Cubic ScLaNi4 from first principles

ScLaNi4 was modelled from MgLaNi4 (F-43m) by replacing Mg by Sc.

How was it computed?
We optimised the atoms and lattice with plane-wave r2SCAN in our DFT code, keeping the symmetry. For comparison we relaxed it with PBEsol (our DFT code).

Computing times, on virtual CPUs of a shared Intel Xeon server
Method | k-points | One run
r2SCAN (our DFT code) | 9×9×9 | 63 s on 1 CPU
PBEsol (our DFT code) | 9×9×9 | 48 s on 1 CPU
r2SCAN+rVV10 (VASP) | 9×9×9 | not given
HSE06 (our DFT code) | 7×7×7 | 84 s on 4 CPUs
PBEsol+DMFT (w2dynamics) | 14×14×14 | not given
One run is the wall time to compute the 6-atom cell from scratch, at fixed geometry with those k-points, plus any analysis of its bands, orbitals and charges, which differs between methods. DMFT's k-points and times are for primitive cells, which can have fewer atoms, and one run covers its bands and all the iterations of its loop.

The properties listed below are for a state with no moment on Ni. The plasma energy is the unscreened one, from the bands' slopes on the Fermi surface, which was sampled on a fine grid of its own, and not on the k-mesh. It is not the plasmon's energy, which is shifted by transitions between bands. Among metals that have been measured, Drude fits to optical data mostly come within 10% of such values for simple and noble metals. They are up to about 40% lower for transition metals and their compounds, and lower still for strongly correlated ones. The resistivity is only the part that phonons cause in a perfect, ordered crystal, by the Boltzmann equation with harmonic phonons and no thermal expansion. In tests, half of 74 compounds measured 1.1 to 2 times r2SCAN's value, or 1.2 to 2.1 times PBEsol's, in part from their defects. A quarter measured more, carbides often several times as much, and a few about a third less than was computed.

Where are the atoms?
data_ScLaNi4
_symmetry_space_group_name_H-M 'F-43m'
_symmetry_Int_Tables_number 216
_cell_length_a 7.092
_cell_length_b 7.092
_cell_length_c 7.092
_cell_angle_alpha 90
_cell_angle_beta 90
_cell_angle_gamma 90
loop_
_atom_site_label
_atom_site_fract_x
_atom_site_fract_y
_atom_site_fract_z
Sc1 0.25 0.25 0.25
Ni1 0.1236 0.1236 0.6236
La1 0 0 0

What does the calculation predict?
Property | r2SCAN | PBEsol
Formation energy (eV/atom) | −0.327 | −0.387
Volume per atom (Å³) | 14.86 | 14.52
Resistivity from phonons at 300 K (mean over directions), in μΩ cm | 39.9 | 37.4
Drude plasma energy (mean over directions), in eV | 2.57 | 2.63

It has no band gap in r2SCAN. It has none in HSE06 either. VdW-DF2 in the program VASP disagrees on the volume per atom, giving 16.58 Å³. Dynamical mean-field theory (PBEsol+DMFT in w2dynamics; U = 8.5 eV and J = 0.93 eV on Ni d; no 4f states) describes the paramagnet at 600 K. Such results depend on U and J. The paramagnet is a Fermi liquid. It has a mass enhancement of 1.3 and no large unscreened d moment.

What is known of its stability?
At 0 K, r2SCAN finds no imaginary vibration in a supercell of 48 atoms.